Relaxed structures: Mg4CdZn3O8

One point defect at a time was put into Mg4CdZn3O8: O vacancy (site 2 of 8); Zn-on-Mg antisite (site 4 of 4); Cu interstitial. The perfect cell has 48 atoms. Its lattice was held, and the atoms relaxed.

Mg4CdZn3O8 (P3m1), relaxed in r2SCAN+D3(BJ):
{"group": "P3m1", "cell": {"a": 3.275, "c": 21.005}, "sites": [["Cd", "1b", "1/3", "2/3", 0.9968], ["Mg", "1b", "1/3", "2/3", 0.2585], ["Mg", "1b", "1/3", "2/3", 0.7435], ["Mg", "1c", "2/3", "1/3", 0.3798], ["Mg", "1c", "2/3", "1/3", 0.8647], ["O", "1b", "1/3", "2/3", 0.1648], ["O", "1b", "1/3", "2/3", 0.4057], ["O", "1b", "1/3", "2/3", 0.6498], ["O", "1b", "1/3", "2/3", 0.8911], ["O", "1c", "2/3", "1/3", 0.0433], ["O", "1c", "2/3", "1/3", 0.2863], ["O", "1c", "2/3", "1/3", 0.5272], ["O", "1c", "2/3", "1/3", 0.7712], ["Zn", "1b", "1/3", "2/3", 0.4994], ["Zn", "1c", "2/3", "1/3", 0.1362], ["Zn", "1c", "2/3", "1/3", 0.6211]]}

A neutral O vacancy (site 2 of 8) in Mg4CdZn3O8 (P3m1), 48-atom cell, relaxed in r2SCAN:
{"group": "P31m", "cell": {"a": 5.692, "c": 21.085}, "sites": [["Cd", "1a", 0, 0, 0.9765], ["Cd", "2b", "1/3", "2/3", 0.0022], ["Mg", "1a", 0, 0, 0.258], ["Mg", "1a", 0, 0, 0.7447], ["Mg", "2b", "1/3", "2/3", 0.255], ["Mg", "2b", "1/3", "2/3", 0.747], ["Mg", "3c", 0, 0.3345, 0.3787], ["Mg", "3c", 0, 0.3431, 0.8687], ["O", "1a", 0, 0, 0.1653], ["O", "1a", 0, 0, 0.4057], ["O", "1a", 0, 0, 0.6515], ["O", "2b", "1/3", "2/3", 0.1607], ["O", "2b", "1/3", "2/3", 0.4063], ["O", "2b", "1/3", "2/3", 0.6531], ["O", "2b", "1/3", "2/3", 0.8925], ["O", "3c", 0, 0.3074, 0.0394], ["O", "3c", 0, 0.3294, 0.7754], ["O", "3c", 0, 0.3333, 0.5288], ["O", "3c", 0, 0.3353, 0.2852], ["Zn", "1a", 0, 0, 0.4995], ["Zn", "2b", "1/3", "2/3", 0.4997], ["Zn", "3c", 0, 0.326, 0.1322], ["Zn", "3c", 0, 0.3344, 0.6224]]}

A neutral O vacancy (site 2 of 8) in Mg4CdZn3O8 (P3m1), 48-atom cell, relaxed in PBEsol:
{"group": "P31m", "cell": {"a": 5.696, "c": 21.066}, "sites": [["Cd", "1a", 0, 0, 0.9773], ["Cd", "2b", "1/3", "2/3", 0.0016], ["Mg", "1a", 0, 0, 0.2577], ["Mg", "1a", 0, 0, 0.7447], ["Mg", "2b", "1/3", "2/3", 0.2548], ["Mg", "2b", "1/3", "2/3", 0.7473], ["Mg", "3c", 0, 0.3344, 0.379], ["Mg", "3c", 0, 0.3414, 0.8694], ["O", "1a", 0, 0, 0.1645], ["O", "1a", 0, 0, 0.4059], ["O", "1a", 0, 0, 0.6511], ["O", "2b", "1/3", "2/3", 0.1601], ["O", "2b", "1/3", "2/3", 0.4065], ["O", "2b", "1/3", "2/3", 0.6529], ["O", "2b", "1/3", "2/3", 0.8929], ["O", "3c", 0, 0.3087, 0.039], ["O", "3c", 0, 0.3291, 0.7756], ["O", "3c", 0, 0.3334, 0.5288], ["O", "3c", 0, 0.3352, 0.2851], ["Zn", "1a", 0, 0, 0.4997], ["Zn", "2b", "1/3", "2/3", 0.4998], ["Zn", "3c", 0, 0.3266, 0.1319], ["Zn", "3c", 0, 0.3345, 0.6225]]}

A neutral O vacancy (site 2 of 8) in Mg4CdZn3O8 (P3m1), 48-atom cell, relaxed in r2SCAN+D3(BJ):
{"group": "P31m", "cell": {"a": 5.672, "c": 21.005}, "sites": [["Cd", "1a", 0, 0, 0.9759], ["Cd", "2b", "1/3", "2/3", 0.0021], ["Mg", "1a", 0, 0, 0.2581], ["Mg", "1a", 0, 0, 0.7446], ["Mg", "2b", "1/3", "2/3", 0.2549], ["Mg", "2b", "1/3", "2/3", 0.7473], ["Mg", "3c", 0, 0.3345, 0.3787], ["Mg", "3c", 0, 0.3417, 0.8689], ["O", "1a", 0, 0, 0.1654], ["O", "1a", 0, 0, 0.4056], ["O", "1a", 0, 0, 0.6514], ["O", "2b", "1/3", "2/3", 0.1606], ["O", "2b", "1/3", "2/3", 0.4062], ["O", "2b", "1/3", "2/3", 0.6533], ["O", "2b", "1/3", "2/3", 0.8925], ["O", "3c", 0, 0.3064, 0.0392], ["O", "3c", 0, 0.3291, 0.7755], ["O", "3c", 0, 0.3334, 0.5288], ["O", "3c", 0, 0.3354, 0.2851], ["Zn", "1a", 0, 0, 0.4995], ["Zn", "2b", "1/3", "2/3", 0.4997], ["Zn", "3c", 0, 0.3258, 0.1322], ["Zn", "3c", 0, 0.3346, 0.6226]]}

A neutral Zn-on-Mg antisite (site 4 of 4) in Mg4CdZn3O8 (P3m1), 48-atom cell, relaxed in r2SCAN:
{"group": "P31m", "cell": {"a": 5.692, "c": 21.085}, "sites": [["Cd", "1a", 0, 0, 0.9969], ["Cd", "2b", "1/3", "2/3", 0.9969], ["Mg", "1a", 0, 0, 0.7435], ["Mg", "2b", "1/3", "2/3", 0.2579], ["Mg", "2b", "1/3", "2/3", 0.7436], ["Mg", "3c", 0, 0.3319, 0.3798], ["Mg", "3c", 0, 0.3333, 0.8648], ["O", "1a", 0, 0, 0.1641], ["O", "1a", 0, 0, 0.4066], ["O", "1a", 0, 0, 0.6498], ["O", "1a", 0, 0, 0.8913], ["O", "2b", "1/3", "2/3", 0.1644], ["O", "2b", "1/3", "2/3", 0.4056], ["O", "2b", "1/3", "2/3", 0.6499], ["O", "2b", "1/3", "2/3", 0.8913], ["O", "3c", 0, 0.3333, 0.0431], ["O", "3c", 0, 0.3333, 0.7714], ["O", "3c", 0, 0.3339, 0.5273], ["O", "3c", 0, 0.335, 0.2863], ["Zn", "1a", 0, 0, 0.2584], ["Zn", "1a", 0, 0, 0.5], ["Zn", "2b", "1/3", "2/3", 0.4993], ["Zn", "3c", 0, 0.3336, 0.6212], ["Zn", "3c", 0, 0.334, 0.136]]}

A neutral Zn-on-Mg antisite (site 4 of 4) in Mg4CdZn3O8 (P3m1), 48-atom cell, relaxed in PBEsol:
{"group": "P31m", "cell": {"a": 5.696, "c": 21.066}, "sites": [["Cd", "1a", 0, 0, 0.9967], ["Cd", "2b", "1/3", "2/3", 0.9969], ["Mg", "1a", 0, 0, 0.7437], ["Mg", "2b", "1/3", "2/3", 0.2575], ["Mg", "2b", "1/3", "2/3", 0.7438], ["Mg", "3c", 0, 0.3315, 0.38], ["Mg", "3c", 0, 0.3334, 0.8655], ["O", "1a", 0, 0, 0.1638], ["O", "1a", 0, 0, 0.407], ["O", "1a", 0, 0, 0.6495], ["O", "1a", 0, 0, 0.8917], ["O", "2b", "1/3", "2/3", 0.1637], ["O", "2b", "1/3", "2/3", 0.4057], ["O", "2b", "1/3", "2/3", 0.6496], ["O", "2b", "1/3", "2/3", 0.8918], ["O", "3c", 0, 0.333, 0.0428], ["O", "3c", 0, 0.3333, 0.7717], ["O", "3c", 0, 0.334, 0.5273], ["O", "3c", 0, 0.3341, 0.2861], ["Zn", "1a", 0, 0, 0.2583], ["Zn", "1a", 0, 0, 0.5002], ["Zn", "2b", "1/3", "2/3", 0.4993], ["Zn", "3c", 0, 0.3337, 0.6212], ["Zn", "3c", 0, 0.3338, 0.1356]]}

A neutral Zn-on-Mg antisite (site 4 of 4) in Mg4CdZn3O8 (P3m1), 48-atom cell, relaxed in r2SCAN+D3(BJ):
{"group": "P31m", "cell": {"a": 5.672, "c": 21.005}, "sites": [["Cd", "1a", 0, 0, 0.9967], ["Cd", "2b", "1/3", "2/3", 0.9967], ["Mg", "1a", 0, 0, 0.7435], ["Mg", "2b", "1/3", "2/3", 0.258], ["Mg", "2b", "1/3", "2/3", 0.7436], ["Mg", "3c", 0, 0.3319, 0.3799], ["Mg", "3c", 0, 0.3333, 0.8647], ["O", "1a", 0, 0, 0.1641], ["O", "1a", 0, 0, 0.4066], ["O", "1a", 0, 0, 0.6498], ["O", "1a", 0, 0, 0.8911], ["O", "2b", "1/3", "2/3", 0.1645], ["O", "2b", "1/3", "2/3", 0.4055], ["O", "2b", "1/3", "2/3", 0.6499], ["O", "2b", "1/3", "2/3", 0.8911], ["O", "3c", 0, 0.3333, 0.7713], ["O", "3c", 0, 0.3333, 0.0432], ["O", "3c", 0, 0.3339, 0.5273], ["O", "3c", 0, 0.3351, 0.2864], ["Zn", "1a", 0, 0, 0.2585], ["Zn", "1a", 0, 0, 0.5001], ["Zn", "2b", "1/3", "2/3", 0.4993], ["Zn", "3c", 0, 0.3336, 0.6212], ["Zn", "3c", 0, 0.334, 0.1361]]}

A neutral Cu interstitial in Mg4CdZn3O8 (P3m1), 48-atom cell, relaxed in r2SCAN:
49
Lattice="-4.9294 -2.846 0 0 5.6919 0 0 0 -21.0846" pbc="T T T"
Cd -1.779 -1.017 -20.919
Cd -0.009 2.049 -20.919
Cu -2.572 1.485 -20.213
O -4.768 -1.038 -18.669
O -1.485 4.649 -18.669
O -3.093 1.786 -18.481
Mg -4.791 0.845 -18.105
Mg -3.127 3.726 -18.105
Mg -1.408 0.813 -18.008
O -4.815 0.871 -16.137
O -1.492 0.861 -16.076
O -3.162 3.734 -16.137
Mg -3.163 1.826 -15.598
Mg -4.792 -1.012 -15.542
Mg -1.519 4.656 -15.542
O -4.855 -0.987 -13.583
O -3.215 1.856 -13.618
O -1.572 4.698 -13.583
Zn -4.853 0.911 -13.032
Zn -1.574 0.909 -13.035
Zn -3.215 3.747 -13.032
O -4.929 0.942 -11.055
O -3.28 3.797 -11.055
O -1.633 0.943 -11.047
Zn -3.286 1.897 -10.551
Zn -4.92 -0.95 -10.519
Zn -1.638 4.736 -10.519
O -3.339 1.928 -8.586
O -1.685 -0.932 -8.529
O -0.036 1.925 -8.529
Mg -3.33 -1.89 -8.061
Mg -1.705 0.985 -8.11
Mg -0.028 3.829 -8.061
O -1.757 1.014 -6.157
O -3.363 -1.874 -6.084
O -0.059 3.85 -6.084
Mg -1.721 -0.871 -5.657
Mg -0.106 1.926 -5.657
Mg -3.354 1.937 -5.489
O -1.75 -0.789 -3.695
O -0.192 1.91 -3.695
O -3.408 1.967 -3.468
Zn -3.395 -1.637 -3.153
Zn -0.279 3.759 -3.153
Zn -1.705 0.985 -2.864
O -3.413 -1.461 -1.188
O -0.441 3.686 -1.188
Cd -3.776 2.18 -1.15
O -1.802 1.04 -0.797

A neutral Cu interstitial in Mg4CdZn3O8 (P3m1), 48-atom cell, relaxed in PBEsol:
49
Lattice="-4.9325 -2.8478 0 0 5.6956 0 0 0 -21.0664" pbc="T T T"
Cd -1.779 -1.009 -20.894
Cd -0.016 2.045 -20.894
Cu -2.569 1.483 -20.205
O -4.762 -1.045 -18.672
O -1.476 4.646 -18.672
O -3.086 1.782 -18.479
Mg -4.785 0.84 -18.107
Mg -3.119 3.724 -18.107
Mg -1.399 0.808 -18.005
O -4.813 0.868 -16.134
O -1.487 0.859 -16.068
O -3.158 3.734 -16.134
Mg -3.16 1.824 -15.589
Mg -4.789 -1.016 -15.531
Mg -1.515 4.655 -15.531
O -4.858 -0.988 -13.566
O -3.217 1.857 -13.603
O -1.573 4.701 -13.566
Zn -4.855 0.911 -13.02
Zn -1.575 0.909 -13.025
Zn -3.217 3.749 -13.02
O -3.283 -1.896 -11.045
O -1.635 0.944 -11.038
O 0 3.791 -11.045
Zn -4.924 -0.95 -10.512
Zn -3.288 1.898 -10.543
Zn -1.639 4.74 -10.512
O -3.342 1.929 -8.581
O -1.687 -0.931 -8.526
O -0.037 1.927 -8.526
Mg -3.333 -1.89 -8.059
Mg -1.707 0.985 -8.107
Mg -0.03 3.831 -8.059
O -3.369 -1.872 -6.077
O -1.761 1.017 -6.147
O -0.063 3.854 -6.077
Mg -1.725 -0.871 -5.644
Mg -0.109 1.93 -5.644
Mg -3.361 1.94 -5.481
O -1.758 -0.787 -3.673
O -0.198 1.916 -3.673
O -3.418 1.974 -3.456
Zn -3.404 -1.636 -3.136
Zn -0.286 3.766 -3.136
Zn -1.719 0.992 -2.857
O -3.412 -1.463 -1.165
O -0.439 3.687 -1.165
Cd -3.795 2.191 -1.145
O -1.809 1.044 -0.799

A neutral Cu interstitial in Mg4CdZn3O8 (P3m1), 48-atom cell, relaxed in r2SCAN+D3(BJ):
49
Lattice="-4.9119 -2.8359 0 0 5.6718 0 0 0 -21.0054" pbc="T T T"
Cd -1.777 -1.016 -20.837
Cd -0.009 2.046 -20.837
Cu -2.569 1.483 -20.134
O -4.753 -1.034 -18.597
O -1.481 4.633 -18.597
O -3.084 1.781 -18.403
Mg -4.776 0.843 -18.037
Mg -3.118 3.714 -18.037
Mg -1.404 0.811 -17.939
O -4.8 0.868 -16.075
O -3.151 3.723 -16.075
O -1.487 0.858 -16.013
Mg -4.775 -1.008 -15.483
Mg -3.153 1.82 -15.544
Mg -1.515 4.64 -15.483
O -3.203 1.849 -13.569
O -4.838 -0.984 -13.531
O -1.567 4.682 -13.531
Zn -4.835 0.908 -12.985
Zn -1.569 0.906 -12.987
Zn -3.203 3.733 -12.985
O -4.911 0.938 -11.013
O -1.626 0.939 -11.003
O -3.268 3.784 -11.013
Zn -4.901 -0.947 -10.478
Zn -3.274 1.89 -10.513
Zn -1.631 4.718 -10.478
O -3.326 1.92 -8.554
O -1.677 -0.93 -8.494
O -0.033 1.918 -8.494
Mg -1.698 0.98 -8.083
Mg -3.316 -1.885 -8.029
Mg -0.025 3.814 -8.029
O -3.348 -1.87 -6.059
O -1.75 1.01 -6.138
O -0.055 3.835 -6.059
Mg -1.712 -0.867 -5.64
Mg -0.105 1.916 -5.64
Mg -3.338 1.927 -5.466
O -1.74 -0.782 -3.685
O -0.192 1.898 -3.685
O -3.394 1.959 -3.454
Zn -3.379 -1.635 -3.151
Zn -0.273 3.744 -3.151
Zn -1.698 0.98 -2.844
O -3.403 -1.446 -1.191
O -0.449 3.67 -1.191
Cd -3.775 2.18 -1.14
O -1.797 1.038 -0.793
